Pt3Au2Ag (Amm2)

The starting structure is that of PtAu (P-6m2), with 1/3 of the Au replaced by Ag in one ordered arrangement.

How was it computed?
We optimised the atoms and lattice with plane-wave PBEsol, keeping the symmetry. For comparison we relaxed it with the machine-learned potential PET-OMAD-S.

Computing times, on virtual CPUs of a shared Intel Xeon (Granite Rapids) server
Method | k-points | One run
PBEsol | 12×7×12 | 2.5 min on 2 CPUs
r2SCAN+D3(BJ) | 12×7×12 | 2.2 min on 2 CPUs
PET-OMAD-S | n/a | under 1 s on 1 CPU
One run is the wall time to compute the 6-atom cell from scratch, at fixed geometry with those k-points, plus any analysis of its bands, orbitals and charges, which differs between methods.

The density of states is a broadened average over interpolated bands, and can be 20% or more from the value at the Fermi level itself.

What does the calculation predict?
Formation energy (eV/atom): PBEsol gives 0.013, PET-OMAD-S gives 0.025
Volume per atom (Å³): PBEsol gives 15.88, PET-OMAD-S gives 15.88
Bulk modulus (GPa): PBEsol gives 216, PET-OMAD-S gives 213
Density of states at E_F (states/eV per atom): PBEsol gives 0.47
Shear modulus (GPa): PBEsol gives 60, PET-OMAD-S gives 51
Highest phonon at Γ (cm⁻¹): PBEsol gives 183, PET-OMAD-S gives 181

It has no band gap in PBEsol, and the states at the Fermi level are mainly Pt d.

What is known of its stability?
At 0 K, PBEsol finds no imaginary vibration at the zone centre.

Where are the atoms?
The crystal is orthorhombic (Amm2). Its primitive cell in fractional coordinates:
a, b, c = 2.772, 4.762, 7.349 Å; α, β, γ = 90°, 100.87°, 90°
Ag 0.666 0.5 0.332
Pt 0.1119 0 0.2239
Pt 0.778 0 0.5559
Pt 0.4457 0 0.8914
Au 0 0.5 0.0001
Au 0.3317 0.5 0.6634